CaMgLa4Se6 (P2/m)

This crystal was modelled from CaLa2S3 (P-3m1) by making a 1 + 1 superlattice of Ca and Mg (10-10) planes ({211} on the underlying cubic axes), then replacing S by Se.

How was it computed?
The geometry is from r2SCAN (VASP, 450 eV cutoff) under symmetry constraints. Values from PBEsol (VASP), the machine-learned potential PET-OMat-S and MS-PBEl (VASP) follow a separate relaxation.

Computing times, on virtual CPUs of a shared Intel Xeon server
Method | k-points | One run
r2SCAN (VASP) | 7×4×3 | 3.2 min on 12 CPUs
PBEsol (VASP) | 7×4×3 | 2.8 min on 4 CPUs
MS-PBEl (VASP) | 7×4×3 | 2.9 min on 8 CPUs
PET-OMat-S | n/a | under 1 s on 1 CPU
One run is the wall time to compute the 12-atom cell from scratch, at fixed geometry with those k-points, plus any analysis of its bands, orbitals and charges, which differs between methods.

MS-PBEl is a meta-GGA “made simple”, meant for molecules on metals. The density of states is a broadened average over interpolated bands, and can be 20% or more from the value at the Fermi level itself.

What does the calculation predict?
Property | Method and value
Formation energy (eV/atom) | r2SCAN gives −2.089, PBEsol gives −1.856, PET-OMat-S gives −1.829, MS-PBEl gives −1.860
Volume per atom (Å³) | r2SCAN gives 26.90, PBEsol gives 25.92, PET-OMat-S gives 27.02, MS-PBEl gives 27.10
Bulk modulus (GPa) | PET-OMat-S gives 57
Density of states within 0.4 eV of E_F (states/eV per atom) | r2SCAN gives 0.38, PBEsol gives 0.40, MS-PBEl gives 0.37

It has no band gap in r2SCAN, and the states at the Fermi level are mainly La d and La f.

What is known of its stability?
At 0 K, PET-OMat-S finds no imaginary vibration in a supercell of 24 atoms.

Where are the atoms?
Monoclinic, P2/m (No. 10), with a = 7.314 Å, b = 4.207 Å, c = 10.491 Å, β = 90.0°
Se 1c (0, 0, 1/2), 1h (1/2, 1/2, 1/2), 2n (0.845, 1/2, 0.1477), 2m (0.321, 0, 0.1518)
Mg 1a (0, 0, 0)
Ca 1e (1/2, 1/2, 0)
La 2n (0.169, 1/2, 0.3369), 2m (0.334, 0, 0.6652)